Computed properties of Ca2Au4Zn3Ga (P-4m2)

The starting structure is a calculated one from the Alexandria database (agm004532314).

How was it computed?
r2SCAN: meta-GGA DFT (VASP), gave the structure
PBEsol: plane-wave DFT (VASP), relaxed for itself

Computing times, on virtual CPUs of a shared Intel Xeon server
Method | k-points | One run
r2SCAN (VASP) | 7×7×3 | not given
r2SCAN (GPAW) | 7×7×3 | 18 min on 8 CPUs
PBEsol (VASP) | 7×7×3 | not given
MS-B86bl (VASP) | 7×7×3 | not given
One run is the wall time to compute the 10-atom cell from scratch, at fixed geometry with those k-points, plus any analysis of its bands, orbitals and charges, which differs between methods.

The density of states is a broadened average over interpolated bands, and can be 20% or more from the value at the Fermi level itself. The k-mesh alone can make changes of about 3% in the density of states, so its trend here is hardly resolved.

Where are the atoms?
{"space_group": "P-4m2 (No. 115)", "abc_angstrom": [4.238, 4.238, 11.15], "angles": [90, 90, 90], "sites": [["Ca", "2g", 0, 0.5, 0.2496], ["Zn", "1c", 0.5, 0.5, 0.5], ["Zn", "2g", 0.5, 0, 0.135], ["Ga", "1d", 0, 0, 0.5], ["Au", "1a", 0, 0, 0], ["Au", "1b", 0.5, 0.5, 0], ["Au", "2g", 0.5, 0, 0.3606]]}

What does the calculation predict?
Property | r2SCAN | PBEsol
Formation energy (eV/atom) | −0.543 | −0.494
Volume per atom (Å³) | 20.02 | 19.55
Density of states at E_F (states/eV per atom) | 0.40 | 0.42

It has no band gap in r2SCAN. With 9×9×4 k-points in place of 7×7×3, r2SCAN gives a density of states at E_F of 0.44 states/eV per atom. The machine-learned potential PET-MAD-S 1.6 has no result, as it relaxes the parent to another structure.